Orthorhombic HfZr2Ti3NiAl2 from first principles

This crystal was built from Hf3Ti3PtAl2 (Amm2; itself made from Hf6PtAl2 by substitution) by replacing Pt by Ni, then replacing 66.7% of the Hf by Zr in an ordered pattern.

PBEsol: plane-wave DFT (GPAW), gave the structure
SevenNet-0: machine-learned potential, relaxed for itself

Computing times, on virtual CPUs of a shared server
Method | k-points | One run
PBEsol (GPAW) | 9×5×5 | 2.5 min on 6 CPUs
SevenNet-0 | n/a | under 1 s on 1 CPU
One run is the wall time to compute the 9-atom cell from scratch, at fixed geometry with those k-points, plus any analysis of its bands, orbitals and charges, which differs between methods.

The density of states is a broadened average over interpolated bands, and can be 20% or more from the value at the Fermi level itself. The properties listed below are for a state with no moment on Ni.

The crystal is orthorhombic (Amm2). Its primitive cell in POSCAR format:
HfZr2Ti3NiAl2
1.0
3.165 0 0
0 6.6007 3.8054
0 -6.6007 3.8054
Al Ti Zr Hf Ni
2 3 2 1 1
Direct
0.5 0.6745 0.3371
0.5 0.3371 0.6745
0.5 0.7403 0.7403
0 0.9992 0.6052
0 0.6052 0.9992
0.5 0.9978 0.2569
0.5 0.2569 0.9978
0 0.4034 0.4034
0 0.9855 0.9855

Property | PBEsol | SevenNet-0
Formation energy (eV/atom) | −0.281 | −0.302
Volume per atom (Å³) | 17.67 | 18.28
Bulk modulus (GPa) | n/a | 101
Density of states within 0.4 eV of E_F (states/eV per atom) | 1.07 | n/a

It has no band gap in PBEsol.

At 0 K, SevenNet-0 finds it unstable, with imaginary vibration in a supercell of 36 atoms (down to 53i cm⁻¹). Its PBEsol energy of mixing from Hf3Ti3NiAl2 and Zr3Ti3NiAl2 in the Amm2 structure is +6 meV/atom.